Relaxed structures: La2Pt6PdB

In La2Pt6PdB, one La atom in 8 was replaced by Y or Ba. All runs used one cell of 40 atoms, in which the atoms and the lattice relaxed.

Y substituting for La in La2Pt6PdB (R-3m), 1 in 8, relaxed in r2SCAN:
{"group": "R3m", "cell": {"a": 11.215, "c": 20.554}, "sites": [["B", "3a", 0, 0, 0.4963], ["B", "9b", 0.1689, 0.3378, 0.8348], ["La", "3a", 0, 0, 0.7205], ["La", "9b", 0.0026, 0.5013, 0.7098], ["La", "9b", 0.005, 0.5025, 0.2852], ["Pd", "3a", 0, 0, 0.9991], ["Pd", "9b", 0.1747, 0.3494, 0.3336], ["Pt", "9b", 0.0807, 0.1614, 0.8939], ["Pt", "9b", 0.0847, 0.1694, 0.4325], ["Pt", "9b", 0.1609, 0.0804, 0.1052], ["Pt", "9b", 0.1761, 0.0881, 0.5548], ["Pt", "18c", 0.0041, 0.246, 0.2316], ["Pt", "18c", 0.084, 0.4104, 0.4422], ["Y", "3a", 0, 0, 0.2919]]}

Y substituting for La in La2Pt6PdB (R-3m), 1 in 8, relaxed in PBEsol:
{"group": "R3m", "cell": {"a": 11.179, "c": 20.175}, "sites": [["B", "3a", 0, 0, 0.4965], ["B", "9b", 0.168, 0.3361, 0.8347], ["La", "3a", 0, 0, 0.7196], ["La", "9b", 0.0026, 0.5013, 0.7096], ["La", "9b", 0.0049, 0.5025, 0.2861], ["Pd", "3a", 0, 0, 0.9999], ["Pd", "9b", 0.1745, 0.349, 0.3334], ["Pt", "9b", 0.0801, 0.1602, 0.8938], ["Pt", "9b", 0.0851, 0.1701, 0.4329], ["Pt", "9b", 0.1598, 0.0799, 0.1066], ["Pt", "9b", 0.1772, 0.0886, 0.5539], ["Pt", "18c", 0.005, 0.2471, 0.2306], ["Pt", "18c", 0.0844, 0.4097, 0.4427], ["Y", "3a", 0, 0, 0.2915]]}

Ba substituting for La in La2Pt6PdB (R-3m), 1 in 8, relaxed in r2SCAN:
{"group": "R3m", "cell": {"a": 11.329, "c": 20.361}, "sites": [["B", "3a", 0, 0, 0.5001], ["B", "9b", 0.1672, 0.3344, 0.8339], ["Ba", "3a", 0, 0, 0.2826], ["La", "3a", 0, 0, 0.7145], ["La", "9b", 0.1678, 0.3357, 0.6224], ["La", "9b", 0.1683, 0.3366, 0.0468], ["Pd", "3a", 0, 0, 0.0001], ["Pd", "9b", 0.0029, 0.5015, 0.9996], ["Pt", "9b", 0.0803, 0.1607, 0.8937], ["Pt", "9b", 0.0863, 0.1726, 0.4407], ["Pt", "9b", 0.1606, 0.0803, 0.1063], ["Pt", "9b", 0.1647, 0.0823, 0.5654], ["Pt", "18c", 0.0127, 0.2677, 0.2234], ["Pt", "18c", 0.0858, 0.4121, 0.4394]]}

Ba substituting for La in La2Pt6PdB (R-3m), 1 in 8, relaxed in PBEsol:
{"group": "R3m", "cell": {"a": 11.26, "c": 20.097}, "sites": [["B", "3a", 0, 0, 0.4994], ["B", "9b", 0.1672, 0.3344, 0.8339], ["Ba", "3a", 0, 0, 0.2857], ["La", "3a", 0, 0, 0.7122], ["La", "9b", 0.1678, 0.3355, 0.6225], ["La", "9b", 0.1681, 0.3362, 0.0463], ["Pd", "3a", 0, 0, 0], ["Pd", "9b", 0.0024, 0.5012, 0.9997], ["Pt", "9b", 0.0799, 0.1598, 0.8933], ["Pt", "9b", 0.0878, 0.1756, 0.4421], ["Pt", "9b", 0.1597, 0.0799, 0.1067], ["Pt", "9b", 0.167, 0.0835, 0.5638], ["Pt", "18c", 0.0122, 0.2651, 0.2236], ["Pt", "18c", 0.087, 0.4136, 0.4394]]}
